Relaxed structures: MgZnO2

Biaxial strain was applied to MgZnO2 in the (0001) plane. Positive strain is tensile. The atoms and the rest of the lattice relaxed, so that the only stress is the imposed one.

MgZnO2 (P3m1), -2% biaxial strain in the (0001) plane, relaxed in PBEsol (Quantum ESPRESSO):
{"group": "P3m1", "cell": {"a": 3.2, "c": 5.236}, "sites": [["Mg", "1a", 0, 0, 0.9982], ["O", "1a", 0, 0, 0.3757], ["O", "1b", "1/3", "2/3", 0.8812], ["Zn", "1b", "1/3", "2/3", 0.5055]]}

MgZnO2 (P3m1), -1% biaxial strain in the (0001) plane, relaxed in PBEsol (Quantum ESPRESSO):
{"group": "P3m1", "cell": {"a": 3.233, "c": 5.182}, "sites": [["Mg", "1a", 0, 0, 0.9958], ["O", "1a", 0, 0, 0.3785], ["O", "1b", "1/3", "2/3", 0.8835], ["Zn", "1b", "1/3", "2/3", 0.5028]]}

MgZnO2 (P3m1), +1% biaxial strain in the (0001) plane, relaxed in PBEsol (Quantum ESPRESSO):
{"group": "P3m1", "cell": {"a": 3.298, "c": 5.058}, "sites": [["Mg", "1a", 0, 0, 0.9903], ["O", "1a", 0, 0, 0.3847], ["O", "1b", "1/3", "2/3", 0.8889], ["Zn", "1b", "1/3", "2/3", 0.4968]]}

MgZnO2 (P3m1), +2% biaxial strain in the (0001) plane, relaxed in PBEsol (Quantum ESPRESSO):
{"group": "P3m1", "cell": {"a": 3.331, "c": 4.984}, "sites": [["Mg", "1a", 0, 0, 0.9868], ["O", "1a", 0, 0, 0.3885], ["O", "1b", "1/3", "2/3", 0.8923], ["Zn", "1b", "1/3", "2/3", 0.4931]]}

MgZnO2 (P3m1), +2% biaxial strain in the (0001) plane, other dimensions held, relaxed in PBEsol (Quantum ESPRESSO):
{"group": "P3m1", "cell": {"a": 3.331, "c": 5.124}, "sites": [["Mg", "1a", 0, 0, 0.991], ["O", "1a", 0, 0, 0.3843], ["O", "1b", "1/3", "2/3", 0.8876], ["Zn", "1b", "1/3", "2/3", 0.4978]]}
